Relaxed structures: Li2O

A uniaxial stress strained Li2O along [001]. Positive strain is tensile. The atoms and the rest of the lattice relaxed, so that the only stress is the imposed one.

Li2O (Fm-3m), relaxed in WC (GPAW):
{"group": "Fm-3m", "cell": {"a": 4.646}, "sites": [["Li", "8c", 0.25, 0.25, 0.25], ["O", "4a", 0, 0, 0]]}

Li2O (Fm-3m), relaxed in PBEsol+D3(BJ) (SIESTA):
{"group": "Fm-3m", "cell": {"a": 4.528}, "sites": [["Li", "8c", 0.25, 0.25, 0.25], ["O", "4a", 0, 0, 0]]}

Li2O (Fm-3m), -1% uniaxial strain along [001], relaxed in PBEsol (VASP):
{"group": "I4/mmm", "cell": {"a": 3.246, "c": 4.54}, "sites": [["Li", "4d", 0, 0.5, 0.25], ["O", "2a", 0, 0, 0]]}

Li2O (Fm-3m), -1% uniaxial strain along [001], relaxed in WC (GPAW):
{"group": "I4/mmm", "cell": {"a": 3.289, "c": 4.6}, "sites": [["Li", "4d", 0, 0.5, 0.25], ["O", "2a", 0, 0, 0]]}

Li2O (Fm-3m), -1% uniaxial strain along [001], relaxed in r2SCAN (VASP):
{"group": "I4/mmm", "cell": {"a": 3.239, "c": 4.527}, "sites": [["Li", "4d", 0, 0.5, 0.25], ["O", "2a", 0, 0, 0]]}

Li2O (Fm-3m), -1% uniaxial strain along [001], relaxed in PBEsol+D3(BJ) (SIESTA):
{"group": "I4/mmm", "cell": {"a": 3.204, "c": 4.482}, "sites": [["Li", "4d", 0, 0.5, 0.25], ["O", "2a", 0, 0, 0]]}

Li2O (Fm-3m), -0.5% uniaxial strain along [001], relaxed in PBEsol (VASP):
{"group": "I4/mmm", "cell": {"a": 3.244, "c": 4.563}, "sites": [["Li", "4d", 0, 0.5, 0.25], ["O", "2a", 0, 0, 0]]}

Li2O (Fm-3m), -0.5% uniaxial strain along [001], relaxed in WC (GPAW):
{"group": "I4/mmm", "cell": {"a": 3.287, "c": 4.623}, "sites": [["Li", "4d", 0, 0.5, 0.25], ["O", "2a", 0, 0, 0]]}

Li2O (Fm-3m), -0.5% uniaxial strain along [001], relaxed in r2SCAN (VASP):
{"group": "I4/mmm", "cell": {"a": 3.236, "c": 4.55}, "sites": [["Li", "4d", 0, 0.5, 0.25], ["O", "2a", 0, 0, 0]]}

Li2O (Fm-3m), -0.5% uniaxial strain along [001], relaxed in PBEsol+D3(BJ) (SIESTA):
{"group": "I4/mmm", "cell": {"a": 3.203, "c": 4.505}, "sites": [["Li", "4d", 0, 0.5, 0.25], ["O", "2a", 0, 0, 0]]}

Li2O (Fm-3m), +0.5% uniaxial strain along [001], relaxed in PBEsol (VASP):
{"group": "I4/mmm", "cell": {"a": 3.241, "c": 4.608}, "sites": [["Li", "4d", 0, 0.5, 0.25], ["O", "2a", 0, 0, 0]]}

Li2O (Fm-3m), +0.5% uniaxial strain along [001], relaxed in WC (GPAW):
{"group": "I4/mmm", "cell": {"a": 3.284, "c": 4.67}, "sites": [["Li", "4d", 0, 0.5, 0.25], ["O", "2a", 0, 0, 0]]}

Li2O (Fm-3m), +0.5% uniaxial strain along [001], relaxed in r2SCAN (VASP):
{"group": "I4/mmm", "cell": {"a": 3.231, "c": 4.595}, "sites": [["Li", "4d", 0, 0.5, 0.25], ["O", "2a", 0, 0, 0]]}

Li2O (Fm-3m), +0.5% uniaxial strain along [001], relaxed in PBEsol+D3(BJ) (SIESTA):
{"group": "I4/mmm", "cell": {"a": 3.2, "c": 4.55}, "sites": [["Li", "4d", 0, 0.5, 0.25], ["O", "2a", 0, 0, 0]]}

Li2O (Fm-3m), +1% uniaxial strain along [001], relaxed in PBEsol (VASP):
{"group": "I4/mmm", "cell": {"a": 3.24, "c": 4.631}, "sites": [["Li", "4d", 0, 0.5, 0.25], ["O", "2a", 0, 0, 0]]}

Li2O (Fm-3m), +1% uniaxial strain along [001], relaxed in WC (GPAW):
{"group": "I4/mmm", "cell": {"a": 3.282, "c": 4.693}, "sites": [["Li", "4d", 0, 0.5, 0.25], ["O", "2a", 0, 0, 0]]}

Li2O (Fm-3m), +1% uniaxial strain along [001], relaxed in r2SCAN (VASP):
{"group": "I4/mmm", "cell": {"a": 3.228, "c": 4.618}, "sites": [["Li", "4d", 0, 0.5, 0.25], ["O", "2a", 0, 0, 0]]}

Li2O (Fm-3m), +1% uniaxial strain along [001], relaxed in PBEsol+D3(BJ) (SIESTA):
{"group": "I4/mmm", "cell": {"a": 3.199, "c": 4.573}, "sites": [["Li", "4d", 0, 0.5, 0.25], ["O", "2a", 0, 0, 0]]}

Li2O (Fm-3m), +1% uniaxial strain along [001], other dimensions held, relaxed in PBEsol (VASP):
{"group": "I4/mmm", "cell": {"a": 3.242, "c": 4.631}, "sites": [["Li", "4d", 0, 0.5, 0.25], ["O", "2a", 0, 0, 0]]}

Li2O (Fm-3m), +1% uniaxial strain along [001], other dimensions held, relaxed in WC (GPAW):
{"group": "I4/mmm", "cell": {"a": 3.286, "c": 4.693}, "sites": [["Li", "4d", 0, 0.5, 0.25], ["O", "2a", 0, 0, 0]]}

Li2O (Fm-3m), +1% uniaxial strain along [001], other dimensions held, relaxed in r2SCAN (VASP):
{"group": "I4/mmm", "cell": {"a": 3.233, "c": 4.618}, "sites": [["Li", "4d", 0, 0.5, 0.25], ["O", "2a", 0, 0, 0]]}

Li2O (Fm-3m), +1% uniaxial strain along [001], other dimensions held, relaxed in PBEsol+D3(BJ) (SIESTA):
{"group": "I4/mmm", "cell": {"a": 3.202, "c": 4.573}, "sites": [["Li", "4d", 0, 0.5, 0.25], ["O", "2a", 0, 0, 0]]}
